Relaxed structures: Zn2GeSi2O8

One point defect at a time was put into Zn2GeSi2O8: O vacancy (next to 3 Si and 1 Zn); Si-on-Zn antisite. The perfect cell has 39 atoms. Its lattice was held, and the atoms relaxed.

Zn2GeSi2O8 (C2/m), relaxed in HSE06:
{"group": "C2/m", "cell": {"a": 12.19, "b": 2.815, "c": 9.283, "beta": 124.96}, "sites": [["Ge", "2a", 0, 0, 0], ["O", "4i", 0.0628, 0.5, 0.9339], ["O", "4i", 0.1285, 0, 0.6712], ["O", "4i", 0.1588, 0.5, 0.4632], ["O", "4i", 0.1642, 0, 0.2363], ["Si", "4i", 0.2436, 0, 0.6307], ["Zn", "4i", 0.05, 0.5, 0.7174]]}

Zn2GeSi2O8 (C2/m), relaxed in PBEsol:
{"group": "C2/m", "cell": {"a": 12.183, "b": 2.823, "c": 9.289, "beta": 124.76}, "sites": [["Ge", "2a", 0, 0, 0], ["O", "4i", 0.064, 0.5, 0.9338], ["O", "4i", 0.1265, 0, 0.6712], ["O", "4i", 0.1581, 0.5, 0.4631], ["O", "4i", 0.165, 0, 0.2363], ["Si", "4i", 0.2426, 0, 0.631], ["Zn", "4i", 0.0477, 0.5, 0.7158]]}

Zn2GeSi2O8 (C2/m), relaxed in r2SCAN+D3(BJ)-ATM:
{"group": "C2/m", "cell": {"a": 12.125, "b": 2.811, "c": 9.287, "beta": 125.07}, "sites": [["Ge", "2a", 0, 0, 0], ["O", "4i", 0.0653, 0.5, 0.9361], ["O", "4i", 0.1278, 0, 0.6716], ["O", "4i", 0.1579, 0.5, 0.4628], ["O", "4i", 0.1637, 0, 0.2366], ["Si", "4i", 0.243, 0, 0.6305], ["Zn", "4i", 0.05, 0.5, 0.719]]}

A neutral O vacancy (next to 3 Si and 1 Zn) in Zn2GeSi2O8 (C2/m), 39-atom cell, relaxed in HSE06:
38
Lattice="6.0952 -4.2222 0.0298 -6.0952 -4.2222 -0.0298 -0.7394 -4.2222 -7.6118" pbc="T T T"
Ge -0.74 -4.222 -7.603
O -1.826 -11.253 -7.079
O -1.847 -8.444 -7.107
O -1.826 -5.636 -7.079
O 0.015 -9.841 -5.8
O 0.015 -7.048 -5.8
O 0.045 -4.222 -5.739
Zn -2.848 -8.444 -5.483
Zn -2.847 -5.621 -5.457
Zn 3.248 -7.046 -5.427
O 2.043 -8.444 -5.076
O -4.052 -7.036 -5.104
O 2.043 -5.631 -5.074
Si 0.424 -8.444 -4.755
Si -5.677 -6.996 -4.829
Si 0.419 -5.671 -4.8
O -1.281 -8.444 -4.089
O -1.236 -5.585 -4.069
O -1.236 -2.86 -4.069
O 0.54 -7.053 -3.503
O -5.555 -5.614 -3.533
Si -1.177 -7.057 -2.793
Si 4.918 -5.609 -2.763
Si -1.152 -4.222 -2.787
Zn 1.805 -4.222 -2.654
O -2.806 -7.092 -2.564
O 3.289 -5.575 -2.534
O -2.775 -4.222 -2.504
Zn 2.165 -6.998 -2.08
Zn -3.93 -5.669 -2.11
O -0.749 -8.444 -1.778
O -0.773 -5.651 -1.781
O -0.773 -2.794 -1.781
O 1.114 -4.222 -0.569
O 1.13 -7.047 -0.473
O 1.13 -1.398 -0.473
Ge 0.034 -5.613 -0.007
Ge 0.034 -2.831 -0.007

A neutral O vacancy (next to 3 Si and 1 Zn) in Zn2GeSi2O8 (C2/m), 39-atom cell, relaxed in PBEsol:
38
Lattice="6.0914 -4.2352 0.0377 -6.0914 -4.2352 -0.0377 -0.7487 -4.2352 -7.6362" pbc="T T T"
Ge -0.745 -4.235 -7.627
O -1.844 -11.287 -7.103
O -1.863 -8.47 -7.127
O -1.844 -5.654 -7.103
O 0.019 -9.872 -5.814
O 0.019 -7.069 -5.814
O 0.052 -4.235 -5.754
Zn -2.83 -8.47 -5.487
Zn -2.825 -5.634 -5.464
Zn 3.267 -7.071 -5.427
O 2.061 -8.47 -5.085
O -4.027 -7.053 -5.135
O 2.064 -5.652 -5.098
Si 0.432 -8.47 -4.772
Si -5.658 -7.022 -4.846
Si 0.433 -5.683 -4.808
O -1.291 -8.47 -4.102
O -1.248 -5.599 -4.08
O -1.248 -2.871 -4.08
O 0.544 -7.073 -3.508
O -5.548 -5.633 -3.546
Si -1.198 -7.079 -2.8
Si 4.893 -5.627 -2.762
Si -1.184 -4.235 -2.785
Zn 1.771 -4.235 -2.688
O -2.836 -7.12 -2.575
O 3.255 -5.585 -2.538
O -2.813 -4.235 -2.514
Zn 2.13 -7.014 -2.109
Zn -3.961 -5.692 -2.146
O -0.761 -8.47 -1.783
O -0.792 -5.666 -1.784
O -0.792 -2.804 -1.784
O 1.129 -4.235 -0.588
O 1.146 -7.067 -0.475
O 1.146 -1.404 -0.475
Ge 0.039 -5.63 -0.005
Ge 0.039 -2.841 -0.005

A neutral O vacancy (next to 3 Si and 1 Zn) in Zn2GeSi2O8 (C2/m), 39-atom cell, relaxed in r2SCAN:
38
Lattice="6.0851 -4.2222 0.0233 -6.0851 -4.2222 -0.0233 -0.73 -4.2222 -7.6153" pbc="T T T"
Ge -0.728 -4.222 -7.604
O -1.823 -11.253 -7.087
O -1.842 -8.444 -7.113
O -1.823 -5.636 -7.087
O 0.022 -9.842 -5.799
O 0.022 -7.047 -5.799
O 0.055 -4.222 -5.743
Zn -2.825 -8.444 -5.484
Zn -2.822 -5.618 -5.458
Zn 3.263 -7.049 -5.435
O 2.056 -8.444 -5.079
O -4.026 -7.033 -5.111
O 2.06 -5.634 -5.088
Si 0.436 -8.444 -4.758
Si -5.65 -7.001 -4.823
Si 0.435 -5.666 -4.799
O -1.279 -8.444 -4.09
O -1.233 -5.58 -4.068
O -1.233 -2.864 -4.068
O 0.549 -7.053 -3.501
O -5.536 -5.614 -3.524
Si -1.182 -7.057 -2.789
Si 4.904 -5.609 -2.766
Si -1.169 -4.222 -2.781
Zn 1.791 -4.222 -2.681
O -2.811 -7.094 -2.561
O 3.274 -5.573 -2.538
O -2.789 -4.222 -2.502
Zn 2.145 -6.994 -2.089
Zn -3.94 -5.673 -2.112
O -0.747 -8.444 -1.776
O -0.775 -5.648 -1.779
O -0.775 -2.796 -1.779
O 1.127 -4.222 -0.572
O 1.14 -7.046 -0.469
O 1.14 -1.398 -0.469
Ge 0.039 -5.612 -0.005
Ge 0.039 -2.832 -0.005

A neutral O vacancy (next to 3 Si and 1 Zn) in Zn2GeSi2O8 (C2/m), 39-atom cell, relaxed in r2SCAN+D3(BJ)-ATM:
38
Lattice="6.0627 -4.2161 0.0112 -6.0627 -4.2161 -0.0112 -0.7122 -4.2161 -7.6026" pbc="T T T"
Ge -0.71 -4.216 -7.59
O -1.809 -11.236 -7.083
O -1.827 -8.432 -7.111
O -1.809 -5.629 -7.083
O 0.027 -9.828 -5.789
O 0.027 -7.037 -5.789
O 0.058 -4.216 -5.732
Zn -2.806 -8.432 -5.484
Zn -2.803 -5.611 -5.456
Zn 3.26 -7.038 -5.445
O 2.06 -8.432 -5.077
O -4 -7.024 -5.094
O 2.063 -5.625 -5.083
Si -5.621 -6.991 -4.8
Si 0.441 -5.658 -4.789
Si 0.443 -8.432 -4.749
O -1.271 -8.432 -4.082
O -1.226 -5.574 -4.061
O -1.226 -2.858 -4.061
O 0.558 -7.043 -3.495
O -5.505 -5.606 -3.506
Si -1.172 -7.048 -2.785
Si 4.891 -5.601 -2.773
Si -1.156 -4.216 -2.778
Zn 1.786 -4.216 -2.681
O -2.798 -7.085 -2.547
O 3.264 -5.563 -2.536
O -2.773 -4.216 -2.492
Zn 2.144 -6.985 -2.078
Zn -3.918 -5.664 -2.09
O -0.733 -8.432 -1.774
O -0.761 -5.641 -1.777
O -0.761 -2.791 -1.777
O 1.134 -4.216 -0.568
O 1.146 -7.037 -0.459
O 1.146 -1.395 -0.459
Ge 0.041 -5.604 -0.005
Ge 0.041 -2.828 -0.005

A neutral Si-on-Zn antisite in Zn2GeSi2O8 (C2/m), 39-atom cell, relaxed in HSE06:
39
Lattice="6.0952 -4.2222 0.0298 -6.0952 -4.2222 -0.0298 -0.7394 -4.2222 -7.6118" pbc="T T T"
O -1.857 -11.244 -7.159
O -1.857 -5.645 -7.159
O -1.851 -8.444 -7.138
O -0.079 -4.222 -5.879
O -0.031 -9.853 -5.799
O -0.031 -7.035 -5.799
Zn -2.914 -5.659 -5.558
Zn -2.901 -8.444 -5.531
Zn 3.182 -7.008 -5.528
O 2.026 -8.444 -5.125
O -4.113 -7.059 -5.115
O 1.982 -5.607 -5.085
Si 0.408 -8.444 -4.815
Si -5.755 -7.053 -4.846
Si 0.34 -5.614 -4.816
O -1.403 -5.761 -4.075
O -1.294 -8.444 -4.046
O 4.692 -6.906 -4.045
O 0.286 -4.222 -3.696
O -5.529 -5.645 -3.57
O 0.566 -7.022 -3.54
Si -1.067 -7.035 -2.815
Si 5.028 -5.632 -2.785
Si -1.194 -4.222 -2.8
O -2.815 -4.222 -2.498
O -2.656 -7.146 -2.214
Zn 2.113 -6.968 -2.173
Zn -3.982 -5.699 -2.203
O 3.439 -5.521 -2.185
Si 2.347 -4.222 -2.155
O -0.593 -8.444 -1.824
O -0.704 -5.603 -1.818
O -0.704 -2.842 -1.818
O 1.149 -7.022 -0.496
O 1.149 -1.422 -0.496
O 1.221 -4.222 -0.37
Ge -6.077 -4.222 -0.057
Ge 0.037 -5.621 -0.006
Ge 0.037 -2.823 -0.006

A neutral Si-on-Zn antisite in Zn2GeSi2O8 (C2/m), 39-atom cell, relaxed in PBEsol:
39
Lattice="6.0914 -4.2352 0.0377 -6.0914 -4.2352 -0.0377 -0.7487 -4.2352 -7.6362" pbc="T T T"
O -1.879 -11.28 -7.184
O -1.839 -8.47 -7.166
O -1.879 -5.661 -7.184
O -0.077 -4.235 -5.895
O -0.027 -9.882 -5.826
O -0.027 -7.059 -5.826
Zn -2.9 -5.676 -5.569
Zn -2.866 -8.47 -5.526
Zn 3.191 -7.029 -5.532
O 2.04 -8.47 -5.137
O -4.09 -7.084 -5.136
O 2.002 -5.622 -5.099
Si -5.74 -7.075 -4.871
Si 0.412 -8.47 -4.83
Si 0.352 -5.631 -4.833
O -1.322 -8.47 -4.063
O -1.422 -5.767 -4.086
O 4.669 -6.939 -4.048
O 0.301 -4.235 -3.699
O 0.556 -7.044 -3.558
O -5.535 -5.662 -3.596
Si -1.098 -7.058 -2.816
Si 4.994 -5.648 -2.778
Si -1.219 -4.235 -2.828
O -2.848 -4.235 -2.506
O -2.685 -7.168 -2.183
Zn 2.093 -6.981 -2.206
Zn -3.998 -5.725 -2.243
O 3.407 -5.537 -2.145
Si 2.272 -4.235 -2.094
O -0.601 -8.47 -1.837
O -0.715 -5.616 -1.827
O -0.715 -2.854 -1.827
O 1.165 -7.046 -0.504
O 1.165 -1.424 -0.504
O 1.283 -4.235 -0.425
Ge -6.072 -4.235 -0.067
Ge 0.042 -5.649 -0.018
Ge 0.042 -2.822 -0.018

A neutral Si-on-Zn antisite in Zn2GeSi2O8 (C2/m), 39-atom cell, relaxed in r2SCAN:
39
Lattice="6.0851 -4.2222 0.0233 -6.0851 -4.2222 -0.0233 -0.73 -4.2222 -7.6153" pbc="T T T"
O -1.851 -11.243 -7.17
O -1.81 -8.444 -7.152
O -1.851 -5.645 -7.17
O -0.078 -4.222 -5.887
O -0.024 -9.85 -5.811
O -0.024 -7.039 -5.811
Zn -2.896 -5.66 -5.568
Zn -2.864 -8.444 -5.523
Zn 3.189 -7.007 -5.545
O 2.037 -8.444 -5.126
O -4.093 -7.062 -5.124
O 1.992 -5.604 -5.101
Si 0.417 -8.444 -4.816
Si -5.733 -7.053 -4.847
Si 0.352 -5.613 -4.824
O -1.421 -5.766 -4.071
O -1.315 -8.444 -4.043
O 4.664 -6.901 -4.048
O 0.279 -4.222 -3.707
O 0.559 -7.023 -3.551
O -5.526 -5.644 -3.574
Si -1.087 -7.036 -2.806
Si 4.998 -5.63 -2.783
Si -1.204 -4.222 -2.806
O -2.824 -4.222 -2.486
Zn 2.102 -6.957 -2.201
Zn -3.983 -5.71 -2.224
O -2.656 -7.148 -2.147
O 3.429 -5.519 -2.124
Si 2.308 -4.222 -2.083
O -0.58 -8.444 -1.83
O -0.695 -5.598 -1.82
O -0.695 -2.846 -1.82
O 1.166 -7.023 -0.499
O 1.166 -1.421 -0.499
O 1.291 -4.222 -0.411
Ge 0.022 -8.444 -0.033
Ge 0.049 -5.63 -0.018
Ge 0.049 -2.814 -0.018

A neutral Si-on-Zn antisite in Zn2GeSi2O8 (C2/m), 39-atom cell, relaxed in r2SCAN+D3(BJ)-ATM:
39
Lattice="6.0627 -4.2161 0.0112 -6.0627 -4.2161 -0.0112 -0.7122 -4.2161 -7.6026" pbc="T T T"
O -1.837 -11.227 -7.167
O -1.837 -5.637 -7.167
O -1.796 -8.432 -7.149
O -0.073 -4.216 -5.876
O -0.02 -9.836 -5.8
O -0.02 -7.029 -5.8
Zn 3.185 -6.997 -5.556
Zn -2.878 -5.652 -5.567
Zn -2.843 -8.432 -5.521
O 2.041 -8.432 -5.123
O -4.066 -7.052 -5.106
O 1.997 -5.596 -5.095
Si 0.424 -8.432 -4.807
Si -5.703 -7.043 -4.826
Si 0.359 -5.605 -4.815
O 4.65 -6.894 -4.052
O -1.413 -5.754 -4.063
O -1.307 -8.432 -4.036
O 0.289 -4.216 -3.701
O -5.496 -5.636 -3.558
O 0.567 -7.012 -3.547
Si -1.077 -7.026 -2.802
Si 4.986 -5.623 -2.791
Si -1.195 -4.216 -2.804
O -2.81 -4.216 -2.472
Zn 2.099 -6.946 -2.193
Zn -3.964 -5.703 -2.204
O -2.64 -7.138 -2.135
O 3.423 -5.51 -2.124
Si 2.302 -4.216 -2.074
O -0.564 -8.432 -1.83
O -0.682 -5.59 -1.818
O -0.682 -2.842 -1.818
O 1.171 -7.013 -0.49
O 1.171 -1.419 -0.49
O 1.296 -4.216 -0.399
Ge 0.05 -5.622 -0.019
Ge -6.04 -4.216 -0.045
Ge 0.05 -2.81 -0.019
